Relaxed structures: CsRbLi4Cl6

Biaxial strain was applied to CsRbLi4Cl6 in the (001) plane. Positive strain is tensile. Indices refer to the conventional cell of the ordered crystal (C2/m). The atoms and the rest of the lattice relaxed, so that the only stress is the imposed one.

CsRbLi4Cl6 (C2/m), -1% biaxial strain in the (001) plane, relaxed in PBE (VASP):
{"group": "C2/m", "cell": {"a": 6.833, "b": 12.454, "c": 6.911, "beta": 99.85}, "sites": [["Cl", "2b", 0, 0.5, 0], ["Cl", "2c", 0, 0, 0.5], ["Cl", "8j", 0.2407, 0.2222, 0.2489], ["Cs", "2d", 0, 0.5, 0.5], ["Li", "4g", 0, 0.3087, 0], ["Li", "4h", 0, 0.1919, 0.5], ["Rb", "2a", 0, 0, 0]]}

CsRbLi4Cl6 (C2/m), -0.5% biaxial strain in the (001) plane, relaxed in PBE (VASP):
{"group": "C2/m", "cell": {"a": 6.867, "b": 12.517, "c": 6.905, "beta": 100.27}, "sites": [["Cl", "2b", 0, 0.5, 0], ["Cl", "2c", 0, 0, 0.5], ["Cl", "8j", 0.2404, 0.2216, 0.2489], ["Cs", "2d", 0, 0.5, 0.5], ["Li", "4g", 0, 0.309, 0], ["Li", "4h", 0, 0.1916, 0.5], ["Rb", "2a", 0, 0, 0]]}

CsRbLi4Cl6 (C2/m), +0.5% biaxial strain in the (001) plane, relaxed in PBE (VASP):
{"group": "C2/m", "cell": {"a": 6.937, "b": 12.643, "c": 6.893, "beta": 101.13}, "sites": [["Cl", "2b", 0, 0.5, 0], ["Cl", "2c", 0, 0, 0.5], ["Cl", "8j", 0.2396, 0.2794, 0.7489], ["Cs", "2a", 0, 0, 0], ["Li", "4g", 0, 0.3089, 0], ["Li", "4h", 0, 0.1905, 0.5], ["Rb", "2d", 0, 0.5, 0.5]]}

CsRbLi4Cl6 (C2/m), +1% biaxial strain in the (001) plane, relaxed in PBE (VASP):
{"group": "C2/m", "cell": {"a": 6.971, "b": 12.706, "c": 6.888, "beta": 101.56}, "sites": [["Cl", "2b", 0, 0.5, 0], ["Cl", "2c", 0, 0, 0.5], ["Cl", "8j", 0.2392, 0.2202, 0.2489], ["Cs", "2d", 0, 0.5, 0.5], ["Li", "4g", 0, 0.3097, 0], ["Li", "4h", 0, 0.1909, 0.5], ["Rb", "2a", 0, 0, 0]]}

CsRbLi4Cl6 (C2/m), +1% biaxial strain in the (001) plane, other dimensions held, relaxed in PBE (VASP):
{"group": "C2/m", "cell": {"a": 6.971, "b": 12.706, "c": 6.901, "beta": 100.8}, "sites": [["Cl", "2b", 0, 0.5, 0], ["Cl", "2c", 0, 0, 0.5], ["Cl", "8j", 0.2387, 0.279, 0.7489], ["Cs", "2a", 0, 0, 0], ["Li", "4g", 0, 0.309, 0], ["Li", "4h", 0, 0.1905, 0.5], ["Rb", "2d", 0, 0.5, 0.5]]}
